Relaxed structures: In7P6As

One point defect at a time was put into In7P6As: As-on-P antisite (site 1 of 6); In vacancy (site 1 of 7); P-on-In antisite (site 1 of 7). The perfect cell has 28 atoms. Its lattice was held, and the atoms relaxed.

In7P6As (P1), relaxed in PBEsol:
28
Lattice="0 -8.3602 0 9.0958 -2.0901 0.0021 -3.8276 4.1801 9.4863" pbc="T T T"
In 0.054 -4.18 0.04
In 0.054 0 0.04
P 4.78 -8.359 1.048
P 4.78 -4.179 1.048
In 3.355 -6.269 1.37
In 3.355 -2.089 1.37
P -0.938 -4.18 2.382
P -0.938 0 2.382
In 6.729 -8.36 2.695
In 6.729 -4.18 2.695
P 2.376 -6.27 3.722
P 2.376 -2.09 3.722
In 0.958 -4.18 4.088
In 0.958 0 4.088
P 5.753 -4.181 5.049
P 5.753 -0.001 5.049
In 4.325 -6.271 5.357
In 4.325 -2.091 5.357
P -0.035 -4.181 6.436
P -0.035 0 6.436
In -1.459 -2.091 6.764
In -1.459 2.09 6.764
As 3.36 -6.27 7.792
As 3.36 -2.09 7.792
In 1.844 -4.18 8.152
In 1.844 0 8.152
P -2.363 -2.09 9.15
P -2.363 2.091 9.15

A neutral As-on-P antisite (site 1 of 6) in In7P6As (P1), 28-atom cell, relaxed in PBEsol:
28
Lattice="0 -8.3602 0 9.0958 -2.0901 0.0021 -3.8276 4.1801 9.4863" pbc="T T T"
In 0.029 -4.181 0.027
In 0.053 0.001 0.04
As 4.786 -8.36 1.047
P 4.782 -4.179 1.049
In 3.319 -6.229 1.378
In 3.32 -2.13 1.38
P -0.926 -4.168 2.38
P -0.921 -0.012 2.387
In 6.785 -8.36 2.731
In 6.727 -4.18 2.699
P 2.367 -6.262 3.736
P 2.378 -2.097 3.739
In 0.952 -4.174 4.096
In 0.969 -0.005 4.093
P 5.756 -4.182 5.051
P 5.767 0.001 5.057
In 4.334 -6.275 5.348
In 4.342 -2.086 5.349
P -0.052 -4.182 6.43
P -0.038 0.001 6.436
In -1.46 -2.087 6.769
In -1.46 2.086 6.78
As 3.371 -6.283 7.779
As 3.356 -2.078 7.769
In 1.866 -4.184 8.089
In 1.836 0.003 8.15
P -2.381 -2.081 9.146
P -2.381 2.082 9.153

A neutral In vacancy (site 1 of 7) in In7P6As (P1), 28-atom cell, spin-polarized, relaxed in PBEsol:
27
Lattice="0 -8.3602 0 9.0958 -2.0901 0.0021 -3.8276 4.1801 9.4863" pbc="T T T"
In 0.102 -4.176 0.013
P 4.759 -8.377 1.025
P 4.717 -4.17 1.006
In 3.274 -6.296 1.32
In 3.228 -2.07 1.293
P 8.2 -2.103 2.135
P 8.122 -6.272 2.355
In 6.748 -8.424 2.648
In 6.719 -4.13 2.648
P 2.357 -2.086 3.709
P 2.391 -6.28 3.755
In 0.875 0.005 4
In 0.927 -4.188 4.076
P 5.769 0 5.038
P 5.798 -4.179 5.057
In 4.329 -2.096 5.349
In 4.326 -6.263 5.479
P -0.01 0.041 6.444
P 0.003 -4.197 6.466
In -1.501 2.104 6.837
In -1.438 -2.08 6.865
As 3.354 -2.094 7.791
As 3.792 -6.288 8.125
In 1.938 0.114 8.146
In 1.951 -4.312 8.155
P -2.534 -2.23 9.167
P -2.582 2.266 9.153

A neutral P-on-In antisite (site 1 of 7) in In7P6As (P1), 28-atom cell, relaxed in PBEsol:
28
Lattice="0 -8.3602 0 9.0958 -2.0901 0.0021 -3.8276 4.1801 9.4863" pbc="T T T"
In 0.039 -4.179 0.046
P 0.068 0 0.048
P 4.778 -8.367 1.042
P 4.742 -4.167 1.028
In 3.339 -6.282 1.384
In 3.311 -2.067 1.377
P -0.842 -0.007 2.231
P -0.932 -4.178 2.388
In 6.762 -8.38 2.644
In 6.74 -4.165 2.636
P 2.366 -2.09 3.742
P 2.379 -6.264 3.752
In 0.949 -4.179 4.112
In 0.952 0.005 4.093
P 5.786 -4.165 5.018
P 5.78 -0.02 5.013
In 4.372 -6.272 5.345
In 4.336 -2.094 5.351
P -0.031 -4.185 6.466
P -0.08 0.01 6.454
In -1.482 -2.108 6.804
In -1.497 2.117 6.797
As 3.461 -6.294 7.838
As 3.362 -2.091 7.783
In 1.843 0.007 8.14
In 1.881 -4.208 8.158
P -2.44 -2.17 9.204
P -2.468 2.189 9.194
